Relaxed structures from a DFT study of Ru on Si's site in GeSi (F-43m)

They can include metastable forms and reference structures, such as a clean host or a free molecule. Learned potentials proposed many of the starting structures, and made any amorphous part.

A periodic cell (Ge27RuSi26), relaxed in HSE06:
54
Lattice="-8.3202 0 8.3202 0 8.3202 8.3202 -8.3202 8.3202 0" pbc="T T T"
Ge -0.008 2.772 2.778
Ge -2.786 5.55 2.771
Si -6.94 6.935 4.145
Si -4.167 4.157 4.153
Si -9.711 9.678 4.165
Ge -2.774 2.777 5.545
Ge -5.547 5.55 5.533
Ge -2.774 8.295 5.546
Ge -5.539 11.07 5.544
Ge -8.319 8.299 5.55
Ge -8.321 13.866 5.552
Si -6.942 4.16 6.92
Si -9.706 6.918 6.932
Si -4.162 6.925 6.935
Si -12.474 9.679 6.928
Si -6.934 9.698 6.931
Si -9.701 12.476 6.938
Ge -5.536 2.777 8.31
Ge -8.319 5.536 8.318
Ge -16.609 8.34 8.349
Ge -11.086 8.301 8.317
Ge -5.547 8.31 8.32
Ge -8.315 11.083 8.322
Ge -2.772 11.071 8.312
Ge -5.539 13.848 8.311
Ge -11.081 13.87 8.319
Si -9.718 4.158 9.691
Si -12.492 6.934 9.692
Si -6.932 6.924 9.706
Si -9.706 9.699 9.703
Si -4.159 9.699 9.707
Ru -15.255 9.765 9.7
Si -12.468 12.476 9.723
Si -6.932 12.479 9.706
Si -9.694 15.252 9.722
Ge -13.899 8.346 11.058
Ge -8.318 8.309 11.091
Ge -11.092 11.07 11.1
Ge -5.55 11.081 11.089
Ge -8.324 13.847 11.102
Ge -13.865 13.857 11.093
Ge -11.1 16.621 11.095
Si -9.705 6.926 12.476
Si -12.48 9.681 12.477
Si -6.932 9.699 12.481
Si -15.239 12.474 12.488
Si -9.707 12.46 12.484
Si -12.48 15.239 12.482
Ge -8.323 11.072 13.87
Ge -11.092 13.847 13.865
Ge -13.866 16.622 13.861
Si -12.476 12.461 15.249
Si -9.706 9.681 15.253
Si -15.243 15.25 15.262

A periodic cell (Ge27RuSi26, charge -1, net moment 1 μB), relaxed in HSE06:
54
Lattice="-8.3202 0 8.3202 0 8.3202 8.3202 -8.3202 8.3202 0" pbc="T T T"
Ge -5.547 2.78 2.77
Ge -8.312 5.582 2.77
Si -9.688 9.697 4.146
Si -4.154 4.166 4.163
Si -6.902 6.952 4.167
Ge -11.092 5.547 5.545
Ge -8.314 8.312 5.55
Ge -11.089 11.082 5.545
Ge -5.547 5.541 5.552
Si -6.924 4.144 6.939
Si -9.7 6.933 6.938
Si -4.157 6.937 6.93
Si -12.49 9.698 6.946
Si -6.93 9.716 6.933
Si -9.707 12.486 6.931
Ge -8.35 0.086 8.281
Ge -8.32 5.528 8.314
Ge -13.868 5.584 8.324
Ge -11.088 8.314 8.324
Ge -5.547 8.318 8.32
Ge -8.313 11.103 8.323
Ge -11.093 13.867 8.323
Ge -13.928 11.042 8.368
Si -9.694 4.144 9.709
Si -6.933 6.925 9.705
Si -12.474 6.955 9.734
Ru -15.241 9.615 9.714
Si -9.704 9.717 9.707
Si -4.158 9.716 9.703
Si -12.492 12.462 9.702
Si -6.929 12.506 9.707
Si -9.702 15.285 9.688
Ge -16.585 11.041 11.028
Ge -11.087 5.541 11.089
Ge -8.319 8.317 11.091
Ge -2.776 8.318 11.092
Ge -13.819 8.371 11.146
Ge -11.091 11.095 11.1
Ge -13.862 13.853 11.096
Si -9.71 6.936 12.481
Si -12.449 9.706 12.509
Si -6.934 9.715 12.478
Si -15.257 12.463 12.466
Si -9.696 12.5 12.467
Si -12.483 15.254 12.475
Ge -11.092 8.321 13.867
Ge -5.545 8.316 13.861
Ge -13.858 11.096 13.866
Ge -8.326 11.098 13.863
Ge -16.636 13.865 13.862
Si -9.735 9.712 15.221
Si -12.491 12.5 15.262
Si -15.272 15.282 15.252
Ge -11.094 11.099 16.629

A periodic cell (Ge27RuSi26, charge -2), relaxed in HSE06:
54
Lattice="-8.3202 0 8.3202 0 8.3202 8.3202 -8.3202 8.3202 0" pbc="T T T"
Ge -5.551 2.793 2.764
Ge -8.305 5.636 2.764
Si -9.659 9.71 4.116
Si -4.144 4.163 4.172
Si -6.858 6.976 4.175
Ge -8.33 2.805 5.539
Ge -11.092 5.568 5.545
Ge -8.308 8.313 5.545
Ge -2.778 8.299 5.538
Ge -11.088 11.05 5.549
Ge -5.558 5.518 5.565
Si -9.69 6.942 6.949
Si -4.159 6.924 6.932
Si -6.927 9.726 6.933
Si -9.715 12.49 6.923
Si -6.893 4.105 6.977
Si -12.522 9.709 6.976
Ge -11.096 2.805 8.307
Ge -8.323 5.501 8.312
Ge -13.876 5.636 8.329
Ge -11.097 8.314 8.331
Ge -5.55 8.313 8.323
Ge -8.311 11.116 8.327
Ge -11.096 13.858 8.342
Ge -14.03 10.927 8.465
Si -9.687 15.329 9.639
Si -9.656 4.105 9.744
Si -6.935 6.908 9.704
Ru -15.231 9.371 9.723
Si -9.706 9.726 9.71
Si -4.157 9.727 9.697
Si -12.53 12.428 9.665
Si -6.931 12.54 9.706
Si -12.476 6.982 9.78
Ge -16.486 10.926 10.931
Ge -11.077 5.521 11.075
Ge -8.315 8.315 11.087
Ge -2.767 8.319 11.083
Ge -11.09 11.123 11.097
Ge -13.86 13.829 11.097
Ge -13.738 8.43 11.239
Si -15.292 12.429 12.428
Si -9.706 6.922 12.475
Si -6.939 9.728 12.479
Si -9.687 12.534 12.454
Si -12.492 15.264 12.463
Si -12.397 9.747 12.562
Ge -5.551 8.318 13.865
Ge -13.862 11.123 13.868
Ge -16.619 13.853 13.855
Si -9.8 9.748 15.156
Si -12.503 12.534 15.271
Si -15.318 15.322 15.256
Ge -8.416 8.515 16.52

A periodic cell (Ge27RuSi26, charge -4), relaxed in HSE06:
54
Lattice="-8.3202 0 8.3202 0 8.3202 8.3202 -8.3202 8.3202 0" pbc="T T T"
Ge -5.567 2.814 2.754
Ge -4.681 7.595 3.641
Si -7.117 7.249 3.805
Si -4.251 4.367 4.07
Si -9.745 9.788 4.135
Ge -2.877 2.904 5.441
Ge -5.737 5.688 5.476
Ge -8.412 8.347 5.524
Ge -8.282 2.72 5.693
Si -4.176 7.083 6.778
Si -6.968 9.739 6.892
Si -12.496 9.785 6.896
Si -9.773 12.563 6.868
Si -9.684 6.885 6.952
Si -6.812 4.051 7.088
Ge -2.847 5.656 8.225
Ge -11.112 8.342 8.23
Ge -5.56 8.345 8.293
Ge -8.385 11.13 8.258
Ge -10.949 2.718 8.356
Ge -8.286 5.456 8.352
Ge -13.881 10.788 8.636
Ge -16.262 8.419 8.696
Si -12.849 7.263 9.516
Si -12.479 12.514 9.623
Si -9.708 15.29 9.616
Si -6.94 6.949 9.701
Si -9.748 9.737 9.675
Si -4.157 9.739 9.694
Si -6.979 12.506 9.66
Si -9.554 4.053 9.823
Ru -14.5 9.004 10.45
Ge -11.172 5.691 10.899
Ge -8.347 8.344 11.084
Ge -2.772 8.311 11.077
Ge -16.327 10.79 11.065
Ge -11.108 11.164 11.074
Ge -13.874 13.841 11.086
Ge -8.413 13.847 11.064
Si -12.923 9.934 12.04
Si -9.863 7.081 12.465
Si -6.944 9.738 12.487
Si -9.673 12.417 12.549
Si -15.343 12.515 12.476
Si -12.488 15.25 12.473
Ge -8.416 5.655 13.792
Ge -11.12 8.716 13.841
Ge -13.894 11.167 13.849
Ge -11.092 13.841 13.867
Ge -13.881 16.63 13.873
Si -12.412 12.415 15.284
Si -15.345 15.286 15.252
Si -9.481 9.505 15.477
Ge -13.894 13.845 16.547

A periodic cell (Ge27RuSi26, charge -3, net moment 1 μB), relaxed in HSE06:
54
Lattice="-8.3202 0 8.3202 0 8.3202 8.3202 -8.3202 8.3202 0" pbc="T T T"
Ge -5.565 2.812 2.756
Ge -4.715 7.576 3.608
Si -7.143 7.228 3.85
Si -4.246 4.35 4.077
Si -9.743 9.788 4.139
Ge -2.87 2.903 5.45
Ge -5.743 5.663 5.482
Ge -8.418 8.36 5.541
Ge -8.287 2.735 5.669
Si -4.206 7.053 6.792
Si -6.968 9.748 6.899
Si -12.495 9.784 6.899
Si -9.769 12.563 6.87
Si -9.682 6.889 6.953
Si -6.827 4.045 7.087
Ge -2.844 5.653 8.223
Ge -11.093 8.356 8.224
Ge -10.974 2.733 8.35
Ge -5.563 8.353 8.294
Ge -8.377 11.144 8.264
Ge -8.288 5.466 8.351
Ge -13.873 10.792 8.637
Ge -16.281 8.375 8.679
Si -12.797 7.237 9.493
Si -12.486 12.526 9.628
Si -9.711 15.286 9.633
Si -6.942 6.958 9.697
Si -9.737 9.746 9.674
Si -4.158 9.738 9.697
Si -6.97 12.511 9.67
Si -9.557 4.047 9.809
Ru -14.482 8.986 10.473
Ge -11.164 5.667 10.899
Ge -5.556 5.541 11.086
Ge -2.771 8.32 11.081
Ge -8.344 8.351 11.08
Ge -16.329 10.797 11.074
Ge -11.093 11.186 11.059
Ge -8.412 13.845 11.066
Si -12.866 9.965 12.092
Si -9.849 7.054 12.437
Si -6.942 9.737 12.485
Si -9.678 12.436 12.547
Si -15.338 12.527 12.471
Si -12.488 15.262 12.473
Ge -8.416 5.654 13.795
Ge -11.142 8.611 13.822
Ge -5.558 8.318 13.873
Ge -13.905 11.188 13.862
Ge -11.093 13.858 13.865
Si -12.413 12.435 15.278
Si -15.328 15.282 15.251
Si -9.527 9.551 15.431
Ge -13.891 13.844 16.547

A periodic cell (Ge27RuSi26), relaxed in DD-RSH-CAM:
54
Lattice="-8.3202 0 8.3202 0 8.3202 8.3202 -8.3202 8.3202 0" pbc="T T T"
Ge -2.785 5.55 2.766
Ge -8.328 11.088 2.78
Si -6.936 6.943 4.14
Si -4.163 4.159 4.154
Si -9.709 9.673 4.162
Ge -5.551 5.549 5.534
Ge -2.772 8.304 5.544
Ge -11.093 11.09 5.546
Ge -5.534 11.067 5.539
Ge -8.315 8.3 5.552
Ge -8.314 13.867 5.555
Si -6.942 4.154 6.924
Si -9.704 6.918 6.931
Si -4.159 6.927 6.931
Si -12.477 9.671 6.93
Si -6.929 9.702 6.93
Si -9.701 12.477 6.935
Ge -8.318 5.534 8.319
Ge -11.083 8.299 8.321
Ge -5.546 8.307 8.319
Ge -13.856 11.089 8.312
Ge -8.318 11.079 8.32
Ge -2.768 11.069 8.309
Ge -5.542 13.85 8.316
Ge -11.081 13.868 8.322
Ge -16.596 8.345 8.364
Si -9.715 4.154 9.692
Si -12.498 6.943 9.696
Si -6.933 6.926 9.706
Si -9.708 9.702 9.709
Si -4.159 9.702 9.703
Ru -15.261 9.783 9.698
Si -12.471 12.473 9.725
Si -6.933 12.475 9.705
Si -9.69 15.258 9.721
Ge -13.918 8.356 11.039
Ge -8.32 8.307 11.093
Ge -11.096 11.068 11.106
Ge -5.548 11.081 11.091
Ge -8.318 13.85 11.098
Ge -13.867 13.856 11.094
Ge -11.103 16.622 11.091
Si -9.706 6.925 12.479
Si -12.491 9.668 12.466
Si -6.935 9.702 12.48
Si -15.239 12.472 12.487
Si -9.703 12.465 12.481
Si -12.479 15.238 12.48
Ge -8.328 11.069 13.873
Ge -11.093 13.844 13.867
Ge -13.869 16.62 13.857
Si -9.698 9.671 15.262
Si -12.48 12.463 15.252
Si -15.243 15.258 15.269

A periodic cell (Ge27RuSi26, charge -1, net moment 1 μB), relaxed in DD-RSH-CAM:
54
Lattice="-8.3202 0 8.3202 0 8.3202 8.3202 -8.3202 8.3202 0" pbc="T T T"
Ge -5.548 2.784 2.769
Ge -8.311 5.584 2.775
Si -9.685 9.695 4.14
Si -4.152 4.169 4.163
Si -6.891 6.96 4.157
Ge -11.091 5.547 5.546
Ge -8.309 8.307 5.545
Ge -2.773 8.315 5.544
Ge -11.09 11.077 5.547
Ge -5.554 5.539 5.551
Si -6.922 4.142 6.944
Si -9.698 6.935 6.939
Si -4.157 6.932 6.929
Si -6.931 9.717 6.931
Si -9.707 12.492 6.93
Si -12.496 9.694 6.951
Ge -8.348 0.106 8.281
Ge -8.32 5.526 8.316
Ge -13.865 5.584 8.324
Ge -11.091 8.308 8.328
Ge -5.545 8.316 8.319
Ge -8.315 11.102 8.323
Ge -11.091 13.868 8.333
Ge -13.934 11.034 8.372
Si -9.691 4.14 9.713
Si -6.933 6.926 9.704
Si -12.486 6.963 9.743
Ru -15.243 9.618 9.712
Si -9.706 9.717 9.707
Si -4.158 9.718 9.704
Si -12.497 12.457 9.699
Si -6.932 12.512 9.706
Si -9.686 15.292 9.681
Ge -16.582 11.033 11.023
Ge -11.088 5.542 11.081
Ge -8.317 8.315 11.092
Ge -13.824 8.389 11.142
Ge -11.093 11.094 11.102
Ge -13.864 13.85 11.094
Ge -11.093 16.631 11.087
Si -9.708 6.932 12.48
Si -12.448 9.704 12.511
Si -6.933 9.717 12.479
Si -15.261 12.457 12.461
Si -9.695 12.498 12.468
Si -12.484 15.254 12.473
Ge -13.857 11.094 13.864
Ge -8.326 11.097 13.867
Ge -16.625 13.866 13.864
Ge -13.87 16.63 13.864
Si -9.741 9.711 15.215
Si -12.489 12.499 15.261
Si -15.279 15.29 15.266
Ge -11.091 11.097 16.63

A periodic cell (Ge27RuSi26, charge -2), relaxed in DD-RSH-CAM:
54
Lattice="-8.3202 0 8.3202 0 8.3202 8.3202 -8.3202 8.3202 0" pbc="T T T"
Ge -5.551 2.793 2.765
Ge -8.304 5.64 2.763
Si -9.657 9.712 4.114
Si -4.144 4.165 4.172
Si -6.854 6.979 4.173
Ge -8.329 2.806 5.54
Ge -11.092 5.568 5.545
Ge -8.308 8.313 5.543
Ge -2.779 8.297 5.537
Ge -11.089 11.05 5.548
Ge -5.561 5.517 5.566
Si -4.16 6.922 6.932
Si -6.928 9.726 6.932
Si -9.716 12.491 6.922
Si -6.889 4.1 6.982
Si -9.69 6.942 6.95
Si -12.524 9.711 6.978
Ge -11.095 2.807 8.308
Ge -8.323 5.498 8.312
Ge -13.878 5.64 8.33
Ge -11.098 8.314 8.332
Ge -5.55 8.313 8.323
Ge -8.311 11.116 8.327
Ge -11.096 13.858 8.345
Ge -14.036 10.916 8.472
Si -9.683 15.333 9.635
Si -9.651 4.1 9.748
Si -6.935 6.907 9.704
Ru -15.23 9.361 9.724
Si -9.707 9.727 9.71
Si -4.156 9.727 9.697
Si -12.534 12.424 9.661
Si -6.931 12.541 9.706
Si -12.478 6.985 9.783
Ge -16.48 10.915 10.925
Ge -11.077 5.52 11.072
Ge -8.315 8.314 11.087
Ge -2.766 8.318 11.082
Ge -11.09 11.125 11.095
Ge -13.86 13.826 11.096
Ge -13.739 8.437 11.238
Si -15.296 12.425 12.423
Si -9.706 6.921 12.474
Si -6.939 9.728 12.479
Si -9.685 12.537 12.453
Si -12.492 15.264 12.462
Si -12.395 9.752 12.565
Ge -5.552 8.318 13.867
Ge -13.864 11.125 13.868
Ge -16.617 13.852 13.855
Si -9.803 9.751 15.153
Si -12.505 12.536 15.273
Si -15.322 15.326 15.259
Ge -8.414 8.526 16.523

A periodic cell (Ge27RuSi26, charge -4), relaxed in DD-RSH-CAM:
54
Lattice="-8.3202 0 8.3202 0 8.3202 8.3202 -8.3202 8.3202 0" pbc="T T T"
Ge -5.566 2.814 2.755
Ge -4.679 7.591 3.643
Si -7.117 7.252 3.803
Si -4.255 4.378 4.066
Si -9.745 9.794 4.132
Ge -2.883 2.91 5.436
Ge -5.749 5.691 5.474
Ge -8.415 8.348 5.524
Ge -8.28 2.718 5.704
Si -4.178 7.089 6.766
Si -6.966 9.738 6.893
Si -12.499 9.79 6.896
Si -9.774 12.566 6.866
Si -9.68 6.879 6.956
Si -6.797 4.044 7.094
Ge -2.85 5.663 8.22
Ge -11.111 8.342 8.228
Ge -5.557 8.342 8.293
Ge -8.386 11.129 8.256
Ge -10.938 2.715 8.357
Ge -8.283 5.444 8.354
Ge -13.885 10.774 8.648
Ge -16.249 8.426 8.709
Si -12.851 7.267 9.516
Si -12.48 12.514 9.616
Si -9.702 15.293 9.611
Si -6.941 6.946 9.7
Si -9.747 9.736 9.678
Si -4.155 9.742 9.691
Si -6.979 12.506 9.66
Si -9.548 4.047 9.838
Ru -14.496 8.999 10.454
Ge -11.175 5.694 10.887
Ge -8.347 8.341 11.087
Ge -2.77 8.311 11.074
Ge -16.315 10.777 11.06
Ge -11.109 11.166 11.074
Ge -13.875 13.836 11.086
Ge -8.414 13.845 11.066
Si -12.929 9.938 12.034
Si -9.876 7.087 12.463
Si -6.947 9.74 12.489
Si -15.351 12.515 12.474
Si -12.49 15.251 12.471
Si -9.669 12.413 12.555
Ge -8.421 5.663 13.789
Ge -11.128 8.735 13.834
Ge -13.895 11.17 13.848
Ge -11.092 13.84 13.867
Ge -13.884 16.63 13.875
Si -12.406 12.41 15.287
Si -15.35 15.288 15.258
Si -9.478 9.492 15.48
Ge -13.891 13.844 16.545

A periodic cell (Ge27RuSi26, charge -3, net moment 1 μB), relaxed in DD-RSH-CAM:
54
Lattice="-8.3202 0 8.3202 0 8.3202 8.3202 -8.3202 8.3202 0" pbc="T T T"
Ge -5.564 2.812 2.757
Ge -4.712 7.572 3.611
Si -7.141 7.231 3.848
Si -4.25 4.361 4.073
Si -9.743 9.794 4.135
Ge -2.875 2.908 5.445
Ge -5.756 5.665 5.48
Ge -8.42 8.361 5.54
Ge -8.285 2.733 5.68
Si -4.209 7.056 6.782
Si -6.966 9.747 6.899
Si -12.499 9.789 6.9
Si -9.77 12.564 6.868
Si -9.678 6.884 6.957
Si -6.812 4.038 7.094
Ge -2.848 5.658 8.219
Ge -11.093 8.356 8.222
Ge -5.561 8.351 8.295
Ge -8.377 11.144 8.263
Ge -10.962 2.731 8.352
Ge -8.286 5.454 8.353
Ge -13.878 10.78 8.65
Ge -16.27 8.384 8.689
Si -12.799 7.24 9.495
Si -12.488 12.526 9.621
Si -9.708 15.289 9.625
Si -6.944 6.955 9.696
Si -9.737 9.745 9.676
Si -4.156 9.74 9.694
Si -6.969 12.511 9.67
Si -9.55 4.041 9.823
Ru -14.478 8.983 10.477
Ge -11.166 5.668 10.886
Ge -5.556 5.537 11.085
Ge -8.343 8.349 11.082
Ge -2.768 8.32 11.079
Ge -16.316 10.785 11.069
Ge -11.093 11.189 11.059
Ge -8.414 13.845 11.066
Si -12.869 9.967 12.089
Si -9.86 7.058 12.434
Si -6.944 9.739 12.487
Si -15.346 12.527 12.468
Si -12.49 15.264 12.471
Si -9.674 12.432 12.552
Ge -8.421 5.659 13.791
Ge -11.147 8.625 13.817
Ge -5.561 8.317 13.876
Ge -13.905 11.191 13.861
Ge -11.094 13.857 13.864
Si -12.409 12.431 15.282
Si -15.336 15.285 15.254
Si -9.524 9.539 15.434
Ge -13.891 13.844 16.546

A periodic cell (Ge27RuSi26, charge -1, atomic moments summing to 0.6 μB), relaxed in r2SCAN:
54
Lattice="-8.3202 0 8.3202 0 8.3202 8.3202 -8.3202 8.3202 0" pbc="T T T"
Ge -8.312 5.576 2.768
Si -9.693 9.694 4.142
Si -4.16 4.169 4.158
Si -6.903 6.957 4.154
Ge -5.56 5.543 5.541
Ge -8.318 8.306 5.541
Ge -2.775 8.314 5.545
Ge -11.094 11.085 5.544
Ge -5.547 11.086 5.542
Si -6.929 4.144 6.939
Si -9.709 6.933 6.931
Si -4.162 6.928 6.928
Si -12.498 9.694 6.945
Si -6.939 9.708 6.931
Si -9.709 12.489 6.93
Ge -8.344 0.096 8.287
Ge -8.327 5.529 8.309
Ge -13.872 5.576 8.324
Ge -11.098 8.308 8.322
Ge -5.551 8.312 8.318
Ge -8.321 11.097 8.319
Ge -11.091 13.868 8.33
Ge -13.932 11.047 8.359
Si -9.694 4.143 9.707
Si -6.934 6.917 9.703
Si -12.487 6.959 9.735
Ru -15.246 9.632 9.71
Si -9.708 9.708 9.702
Si -4.161 9.707 9.706
Si -12.5 12.46 9.701
Si -6.934 12.496 9.704
Si -9.694 15.288 9.687
Ge -16.595 11.046 11.03
Ge -11.096 5.543 11.078
Ge -8.319 8.311 11.088
Ge -13.829 8.384 11.138
Ge -11.096 11.087 11.094
Ge -5.549 11.095 11.089
Ge -13.864 13.851 11.097
Ge -11.095 16.629 11.09
Si -9.71 6.928 12.478
Si -12.453 9.699 12.506
Si -6.932 9.706 12.479
Si -15.261 12.46 12.461
Si -9.698 12.49 12.464
Si -12.48 15.248 12.476
Ge -8.325 11.09 13.863
Ge -16.63 13.865 13.867
Ge -11.095 13.854 13.865
Ge -13.867 16.626 13.863
Si -9.734 9.704 15.222
Si -12.495 12.488 15.262
Si -15.276 15.285 15.26
Ge -11.094 11.089 16.633
